Computed properties of Ti2V2C3 (R-3m)

Ti2V2C3 was modelled from Zr2Mo2C3 (R-3m; itself made from Nb4C3 by substitution) by replacing Zr by Ti, then replacing Mo by V.

We optimised the atoms and lattice with plane-wave r2SCAN in our DFT code, keeping the symmetry. For comparison we relaxed it with the hybrid HSE06 (our DFT code), PBEsol (our DFT code) and the machine-learned potential PET-OMat-S.

Computing times, on virtual CPUs of a shared Intel Xeon server
Method | k-points | One run
r2SCAN (our DFT code) | 14×14×14 | 2.4 min on 1 CPU
r2SCAN (VASP) | 14×14×14 | not given
PBEsol (our DFT code) | 14×14×14 | 85 s on 1 CPU
HSE06 (our DFT code) | 11×11×11 | 58 s on 8 CPUs
PET-OMat-S | n/a | under 1 s on 1 CPU
PBEsol+DMFT (w2dynamics) | 14×14×14 | not given
One run is the wall time to compute the 7-atom cell from scratch, at fixed geometry with those k-points, plus any analysis of its bands, orbitals and charges, which differs between methods. DMFT's k-points and times are for primitive cells, which can have fewer atoms, and one run covers its bands and all the iterations of its loop.

The formation energy's elemental references include diamond-cubic C. HSE06 tends to make a metal's bands too wide and its moments too large, so a GGA is often nearer to measurement. The density of states is a broadened average over interpolated bands, and can be 20% or more from the value at the Fermi level itself.

{"space_group": "R-3m (No. 166, hexagonal axes)", "abc_angstrom": [3.016, 3.016, 28.388], "angles": [90, 90, 120], "sites": [["C", "6c", 0, 0, 0.2498], ["C", "3a", 0, 0, 0], ["Ti", "6c", 0, 0, 0.1218], ["V", "6c", 0, 0, 0.3729]]}

Property | r2SCAN | HSE06 | PBEsol | PET-OMat-S
Formation energy (eV/atom) | −0.688 | −0.668 | −0.626 | −0.592
Volume per atom (Å³) | 10.65 | 10.43 | 10.39 | 10.72
Density of states at E_F (states/eV per atom) | 0.74 | 0.56 | 0.75 | n/a
Highest phonon at Γ (cm⁻¹) | n/a | n/a | 700 | 677

It has no band gap in r2SCAN, and the states at the Fermi level are mainly Ti d and V d. It has none in HSE06 either. Dynamical mean-field theory (PBEsol+DMFT in w2dynamics; U = 3.7 eV and J = 0.57 eV on Ti d; U = 4.9 eV and J = 0.64 eV on V d) describes the paramagnet at 600 K. Such results depend on U and J. The paramagnet is a Fermi liquid. It has a mass enhancement of 1.2 and no large unscreened d moment.

At 0 K, PBEsol finds it unstable against strain.